Relaxed structures: MoSnSi

Films of MoSnSi with (0001) faces were cut to different thicknesses. Each has the bulk's composition, and bare surfaces. The in-plane lattice was held at the bulk's, and all atoms relaxed.

The (0001) surface of MoSnSi (P3212), 4.7 Å film, relaxed in PBEsol:
6
Lattice="4.9052 0 0 -2.4526 4.248 0 0 0 15.3343" pbc="T T F"
Sn 3.865 0.608 5.89
Si -1.011 3.702 6.77
Mo 1.517 2.031 6.89
Mo 3.388 2.031 8.444
Si 1.011 3.702 8.564
Sn 1.04 0.608 9.444

The (0001) surface of MoSnSi (P3212), 7.0 Å film, relaxed in PBEsol:
9
Lattice="4.9052 0 0 -2.4526 4.248 0 0 0 17.6687" pbc="T T F"
Sn 3.596 0.797 6.181
Si -1.256 3.408 6.605
Mo 1.166 2.314 6.729
Sn 1.232 0.712 8.834
Mo -1.174 2.154 8.834
Si 1.3 3.582 8.834
Mo 0.135 4.101 10.94
Si -0.129 1.456 11.064
Sn 2.489 2.716 11.487

The (0001) surface of MoSnSi (P3212), 9.3 Å film, relaxed in PBEsol:
12
Lattice="4.9052 0 0 -2.4526 4.248 0 0 0 20.003" pbc="T T F"
Sn 3.684 0.784 6.17
Si -1.192 3.38 6.634
Mo 1.243 2.283 6.74
Si 1.218 3.633 8.785
Sn 1.225 0.708 8.864
Mo -1.153 2.099 8.875
Sn 2.452 2.833 11.139
Mo 0.058 4.198 11.128
Si -0.085 1.377 11.218
Mo 1.097 2.03 13.263
Si -1.07 3.59 13.369
Sn 3.615 0.666 13.833

The (0001) surface of MoSnSi (P3212), 11.7 Å film, relaxed in PBEsol:
15
Lattice="4.9052 0 0 -2.4526 4.248 0 0 0 22.3373" pbc="T T F"
Sn 3.648 0.761 6.177
Si -1.215 3.334 6.633
Mo 1.224 2.266 6.746
Sn 1.221 0.673 8.847
Si 1.216 3.622 8.789
Mo -1.174 2.078 8.9
Si 0 1.444 11.169
Sn 2.453 2.837 11.169
Mo 0 4.172 11.169
Mo 1.174 2.078 13.438
Sn 3.684 0.673 13.49
Si -1.216 3.622 13.548
Mo -1.224 2.266 15.591
Si 1.215 3.334 15.704
Sn 1.258 0.761 16.161
